Relaxed structures: In2MnFeO6

In In2MnFeO6, one In atom in 6 was replaced by Zn, Sn or Hg. All runs used one cell of 30 atoms, in which the atoms and the lattice relaxed.

Sn substituting for In in In2MnFeO6 (P-6m2), 1 in 6, spin-polarized, not the ground state, relaxed in PBE:
30
Lattice="5.0706 2.9275 0 -5.0706 2.9275 0 0 0 12.2702" pbc="T T T"
O -0.015 3.91 0.088
O 3.365 3.91 0.11
O 0.066 1.918 2.164
O 3.29 1.907 2.164
O -3.402 2.049 2.164
In -0.015 3.91 3.111
In 3.365 3.91 3.08
Sn 1.675 0.982 3.164
O 0.034 0.043 4.192
O 1.682 2.873 4.192
O -1.762 2.958 4.192
O 1.675 0.982 6.14
O -0.015 3.91 6.098
O 3.365 3.91 6.119
Mn -0.01 0.011 6.156
Mn -1.712 2.936 6.156
Mn 1.676 2.927 6.156
O -1.705 2.938 8.065
O 1.671 2.932 8.065
O 5.059 2.932 8.065
In 1.675 0.982 9.191
In -0.015 3.91 9.163
In 3.365 3.91 9.15
O -0.028 1.962 10.182
O 3.375 1.967 10.182
O 1.678 4.873 10.182
Fe -3.396 1.962 12.24
Fe -0.012 1.956 12.24
Fe 3.362 1.956 12.24
O 1.675 0.982 12.256

Hg substituting for In in In2MnFeO6 (P-6m2), 1 in 6, spin-polarized, not the ground state, relaxed in PBE:
{"group": "P31m", "cell": {"a": 5.908, "c": 11.962}, "sites": [["Fe", "3c", 0, 0.3373, 0.9989], ["Hg", "1a", 0, 0, 0.251], ["In", "1a", 0, 0, 0.7531], ["In", "2b", "1/3", "2/3", 0.2504], ["In", "2b", "1/3", "2/3", 0.7488], ["Mn", "3c", 0, 0.6648, 0.5015], ["O", "1a", 0, 0, 0.4989], ["O", "1a", 0, 0, 0.9981], ["O", "2b", "1/3", "2/3", 0.5085], ["O", "2b", "1/3", "2/3", 0.9925], ["O", "3c", 0, 0.3347, 0.8356], ["O", "3c", 0, 0.3584, 0.156], ["O", "3c", 0, 0.6407, 0.3437], ["O", "3c", 0, 0.6704, 0.6638]]}
